Monoclinic CaCu2Sn2 from first principles

The starting structure is Materials Project mp-568974.

How was it computed?
We optimised the atoms and lattice with plane-wave r2SCAN in our DFT code, keeping the symmetry. For comparison we relaxed it with PBEsol (our DFT code) and the machine-learned potential SevenNet-0.

Computing times, on virtual CPUs of a shared AMD EPYC server
Method | k-points | One run
r2SCAN (our DFT code) | 10×10×8 | 2 min on 1 CPU
r2SCAN (VASP) | 10×10×8 | not given
PBEsol (our DFT code) | 10×10×8 | 73 s on 1 CPU
r2SCAN-L (VASP) | 10×10×8 | not given
revTPSS (VASP) | 10×10×8 | not given
HSE06 (our DFT code) | 10×10×8 | 67 s on 12 CPUs
HSEsol+SOC (our DFT code) | 10×10×8 | 5.6 min on 16 CPUs
SevenNet-0 | n/a | under 1 s on 1 CPU
One run is the wall time to compute the 5-atom cell from scratch, at fixed geometry with those k-points, plus any analysis of its bands, orbitals and charges, which differs between methods.

The density of states is a broadened average over interpolated bands, and can be 20% or more from the value at the Fermi level itself.

Where are the atoms?
Monoclinic, C2/m (No. 12), with a = 10.922 Å, b = 4.223 Å, c = 4.807 Å, β = 107.6°
Ca 2a (0, 0, 0)
Cu 4i (0.7392, 0, 0.134)
Sn 4i (0.3565, 0, 0.430)

What is known of its stability?
At 0 K, PBEsol finds no imaginary vibration at the zone centre.

What does the calculation predict?
Formation energy (eV/atom): r2SCAN gives −0.341, PBEsol gives −0.356, SevenNet-0 gives −0.335
Volume per atom (Å³): r2SCAN gives 21.13, PBEsol gives 20.67, SevenNet-0 gives 21.64
Bulk modulus (GPa): PBEsol gives 70, SevenNet-0 gives 58
Density of states at E_F (states/eV per atom): r2SCAN gives 0.35, PBEsol gives 0.36
Shear modulus (GPa): PBEsol gives 31, SevenNet-0 gives 14
Debye temperature from elasticity (K): PBEsol gives 266, SevenNet-0 gives 182
Highest phonon at Γ (cm⁻¹): PBEsol gives 223, SevenNet-0 gives 195

It has no band gap in r2SCAN. It has none in HSE06 or HSEsol+SOC either.